Relaxed structures: Al2NP

Hydrostatic pressure was applied to Al2NP. The atoms and the lattice relaxed at each pressure.

Al2NP (R3m), relaxed in r2SCAN (VASP):
{"group": "R3m", "cell": {"a": 3.458, "c": 17.356}, "sites": [["Al", "3a", 0, 0, 0.4532], ["Al", "3a", 0, 0, 0.9262], ["N", "3a", 0, 0, 0.5625], ["P", "3a", 0, 0, 0.0608]]}

Al2NP (R3m), relaxed in WC (GPAW):
{"group": "R3m", "cell": {"a": 3.457, "c": 17.426}, "sites": [["Al", "3a", 0, 0, 0.0741], ["Al", "3a", 0, 0, 0.5464], ["N", "3a", 0, 0, 0.4371], ["P", "3a", 0, 0, 0.9396]]}

Al2NP (R3m), relaxed in SCAN (VASP):
{"group": "R3m", "cell": {"a": 3.456, "c": 17.339}, "sites": [["Al", "3a", 0, 0, 0.0737], ["Al", "3a", 0, 0, 0.5469], ["N", "3a", 0, 0, 0.4376], ["P", "3a", 0, 0, 0.9391]]}

Al2NP (R3m), relaxed in TM (VASP):
{"group": "R3m", "cell": {"a": 3.443, "c": 17.352}, "sites": [["Al", "3a", 0, 0, 0.4537], ["Al", "3a", 0, 0, 0.9257], ["N", "3a", 0, 0, 0.563], ["P", "3a", 0, 0, 0.0602]]}

Al2NP (R3m), relaxed in HSE06 (VASP):
{"group": "R3m", "cell": {"a": 3.455, "c": 17.338}, "sites": [["Al", "3a", 0, 0, 0.0738], ["Al", "3a", 0, 0, 0.5468], ["N", "3a", 0, 0, 0.4375], ["P", "3a", 0, 0, 0.9392]]}

Al2NP (R3m), relaxed in LC-ωPBE (VASP):
{"group": "R3m", "cell": {"a": 3.424, "c": 17.282}, "sites": [["Al", "3a", 0, 0, 0.0913], ["Al", "3a", 0, 0, 0.6181], ["N", "3a", 0, 0, 0.7272], ["P", "3a", 0, 0, 0.2255]]}

Al2NP (R3m), at 2 GPa, relaxed in r2SCAN (VASP):
{"group": "R3m", "cell": {"a": 3.437, "c": 17.287}, "sites": [["Al", "3a", 0, 0, 0.4534], ["Al", "3a", 0, 0, 0.9261], ["N", "3a", 0, 0, 0.5626], ["P", "3a", 0, 0, 0.0606]]}

Al2NP (R3m), at 2 GPa, relaxed in PBEsol (Quantum ESPRESSO):
{"group": "R3m", "cell": {"a": 3.419, "c": 17.382}, "sites": [["Al", "3a", 0, 0, 0.0744], ["Al", "3a", 0, 0, 0.5458], ["N", "3a", 0, 0, 0.4368], ["P", "3a", 0, 0, 0.9403]]}

Al2NP (R3m), at 2 GPa, relaxed in WC (GPAW):
{"group": "R3m", "cell": {"a": 3.427, "c": 17.388}, "sites": [["Al", "3a", 0, 0, 0.454], ["Al", "3a", 0, 0, 0.9257], ["N", "3a", 0, 0, 0.5632], ["P", "3a", 0, 0, 0.0598]]}

Al2NP (R3m), at 2 GPa, relaxed in SCAN (VASP):
{"group": "R3m", "cell": {"a": 3.435, "c": 17.269}, "sites": [["Al", "3a", 0, 0, 0.091], ["Al", "3a", 0, 0, 0.6182], ["N", "3a", 0, 0, 0.7275], ["P", "3a", 0, 0, 0.2255]]}

Al2NP (R3m), at 2 GPa, relaxed in TM (VASP):
{"group": "R3m", "cell": {"a": 3.413, "c": 17.32}, "sites": [["Al", "3a", 0, 0, 0.0745], ["Al", "3a", 0, 0, 0.5458], ["N", "3a", 0, 0, 0.4367], ["P", "3a", 0, 0, 0.9403]]}

Al2NP (R3m), at 2 GPa, relaxed in HSE06 (VASP):
{"group": "R3m", "cell": {"a": 3.434, "c": 17.271}, "sites": [["Al", "3a", 0, 0, 0.091], ["Al", "3a", 0, 0, 0.6182], ["N", "3a", 0, 0, 0.7275], ["P", "3a", 0, 0, 0.2255]]}

Al2NP (R3m), at 2 GPa, relaxed in LC-ωPBE (VASP):
{"group": "R3m", "cell": {"a": 3.406, "c": 17.22}, "sites": [["Al", "3a", 0, 0, 0.0913], ["Al", "3a", 0, 0, 0.6182], ["N", "3a", 0, 0, 0.7274], ["P", "3a", 0, 0, 0.2253]]}

Al2NP (R3m), at 4 GPa, relaxed in r2SCAN (VASP):
{"group": "R3m", "cell": {"a": 3.418, "c": 17.222}, "sites": [["Al", "3a", 0, 0, 0.4535], ["Al", "3a", 0, 0, 0.9261], ["N", "3a", 0, 0, 0.5628], ["P", "3a", 0, 0, 0.0604]]}

Al2NP (R3m), at 4 GPa, relaxed in PBEsol (Quantum ESPRESSO):
{"group": "R3m", "cell": {"a": 3.399, "c": 17.315}, "sites": [["Al", "3a", 0, 0, 0.0904], ["Al", "3a", 0, 0, 0.6192], ["N", "3a", 0, 0, 0.7282], ["P", "3a", 0, 0, 0.2243]]}

Al2NP (R3m), at 4 GPa, relaxed in WC (GPAW):
{"group": "R3m", "cell": {"a": 3.405, "c": 17.331}, "sites": [["Al", "3a", 0, 0, 0.3809], ["Al", "3a", 0, 0, 0.9095], ["N", "3a", 0, 0, 0.2718], ["P", "3a", 0, 0, 0.7756]]}

Al2NP (R3m), at 4 GPa, relaxed in SCAN (VASP):
{"group": "R3m", "cell": {"a": 3.416, "c": 17.203}, "sites": [["Al", "3a", 0, 0, 0.0739], ["Al", "3a", 0, 0, 0.5466], ["N", "3a", 0, 0, 0.4372], ["P", "3a", 0, 0, 0.9396]]}

Al2NP (R3m), at 4 GPa, relaxed in TM (VASP):
{"group": "R3m", "cell": {"a": 3.391, "c": 17.269}, "sites": [["Al", "3a", 0, 0, 0.0746], ["Al", "3a", 0, 0, 0.5455], ["N", "3a", 0, 0, 0.4365], ["P", "3a", 0, 0, 0.9407]]}

Al2NP (R3m), at 4 GPa, relaxed in HSE06 (VASP):
{"group": "R3m", "cell": {"a": 3.415, "c": 17.207}, "sites": [["Al", "3a", 0, 0, 0.3817], ["Al", "3a", 0, 0, 0.9091], ["N", "3a", 0, 0, 0.2723], ["P", "3a", 0, 0, 0.7748]]}

Al2NP (R3m), at 4 GPa, relaxed in LC-ωPBE (VASP):
{"group": "R3m", "cell": {"a": 3.389, "c": 17.164}, "sites": [["Al", "3a", 0, 0, 0.0912], ["Al", "3a", 0, 0, 0.6183], ["N", "3a", 0, 0, 0.7275], ["P", "3a", 0, 0, 0.2251]]}

Al2NP (R3m), at 6 GPa, relaxed in r2SCAN (VASP):
{"group": "R3m", "cell": {"a": 3.4, "c": 17.162}, "sites": [["Al", "3a", 0, 0, 0.0909], ["Al", "3a", 0, 0, 0.6185], ["N", "3a", 0, 0, 0.7278], ["P", "3a", 0, 0, 0.225]]}

Al2NP (R3m), at 6 GPa, relaxed in PBEsol (Quantum ESPRESSO):
{"group": "R3m", "cell": {"a": 3.379, "c": 17.257}, "sites": [["Al", "3a", 0, 0, 0.0745], ["Al", "3a", 0, 0, 0.5455], ["N", "3a", 0, 0, 0.4365], ["P", "3a", 0, 0, 0.9408]]}

Al2NP (R3m), at 6 GPa, relaxed in WC (GPAW):
{"group": "R3m", "cell": {"a": 3.386, "c": 17.273}, "sites": [["Al", "3a", 0, 0, 0.0905], ["Al", "3a", 0, 0, 0.6192], ["N", "3a", 0, 0, 0.7284], ["P", "3a", 0, 0, 0.2241]]}

Al2NP (R3m), at 6 GPa, relaxed in SCAN (VASP):
{"group": "R3m", "cell": {"a": 3.397, "c": 17.141}, "sites": [["Al", "3a", 0, 0, 0.3815], ["Al", "3a", 0, 0, 0.9092], ["N", "3a", 0, 0, 0.2722], ["P", "3a", 0, 0, 0.775]]}

Al2NP (R3m), at 6 GPa, relaxed in TM (VASP):
{"group": "R3m", "cell": {"a": 3.373, "c": 17.209}, "sites": [["Al", "3a", 0, 0, 0.3806], ["Al", "3a", 0, 0, 0.9097], ["N", "3a", 0, 0, 0.2715], ["P", "3a", 0, 0, 0.776]]}

Al2NP (R3m), at 6 GPa, relaxed in HSE06 (VASP):
{"group": "R3m", "cell": {"a": 3.396, "c": 17.145}, "sites": [["Al", "3a", 0, 0, 0.0909], ["Al", "3a", 0, 0, 0.6184], ["N", "3a", 0, 0, 0.7279], ["P", "3a", 0, 0, 0.225]]}

Al2NP (R3m), at 6 GPa, relaxed in LC-ωPBE (VASP):
{"group": "R3m", "cell": {"a": 3.372, "c": 17.111}, "sites": [["Al", "3a", 0, 0, 0.3815], ["Al", "3a", 0, 0, 0.9088], ["N", "3a", 0, 0, 0.2724], ["P", "3a", 0, 0, 0.7751]]}

Al2NP (R3m), at 8 GPa, relaxed in r2SCAN (VASP):
{"group": "R3m", "cell": {"a": 3.383, "c": 17.104}, "sites": [["Al", "3a", 0, 0, 0.4537], ["Al", "3a", 0, 0, 0.9259], ["N", "3a", 0, 0, 0.5631], ["P", "3a", 0, 0, 0.0599]]}

Al2NP (R3m), at 8 GPa, relaxed in PBEsol (Quantum ESPRESSO):
{"group": "R3m", "cell": {"a": 3.359, "c": 17.213}, "sites": [["Al", "3a", 0, 0, 0.3804], ["Al", "3a", 0, 0, 0.9097], ["N", "3a", 0, 0, 0.2715], ["P", "3a", 0, 0, 0.7763]]}

Al2NP (R3m), at 8 GPa, relaxed in WC (GPAW):
{"group": "R3m", "cell": {"a": 3.365, "c": 17.227}, "sites": [["Al", "3a", 0, 0, 0.3805], ["Al", "3a", 0, 0, 0.9096], ["N", "3a", 0, 0, 0.2715], ["P", "3a", 0, 0, 0.7762]]}

Al2NP (R3m), at 8 GPa, relaxed in SCAN (VASP):
{"group": "R3m", "cell": {"a": 3.38, "c": 17.083}, "sites": [["Al", "3a", 0, 0, 0.3814], ["Al", "3a", 0, 0, 0.9092], ["N", "3a", 0, 0, 0.272], ["P", "3a", 0, 0, 0.7752]]}

Al2NP (R3m), at 8 GPa, relaxed in TM (VASP):
{"group": "R3m", "cell": {"a": 3.351, "c": 17.176}, "sites": [["Al", "3a", 0, 0, 0.4549], ["Al", "3a", 0, 0, 0.9253], ["N", "3a", 0, 0, 0.5638], ["P", "3a", 0, 0, 0.0587]]}

Al2NP (R3m), at 8 GPa, relaxed in HSE06 (VASP):
{"group": "R3m", "cell": {"a": 3.379, "c": 17.088}, "sites": [["Al", "3a", 0, 0, 0.3814], ["Al", "3a", 0, 0, 0.9092], ["N", "3a", 0, 0, 0.272], ["P", "3a", 0, 0, 0.7752]]}

Al2NP (R3m), at 8 GPa, relaxed in LC-ωPBE (VASP):
{"group": "R3m", "cell": {"a": 3.355, "c": 17.062}, "sites": [["Al", "3a", 0, 0, 0.4537], ["Al", "3a", 0, 0, 0.9263], ["N", "3a", 0, 0, 0.5629], ["P", "3a", 0, 0, 0.0598]]}
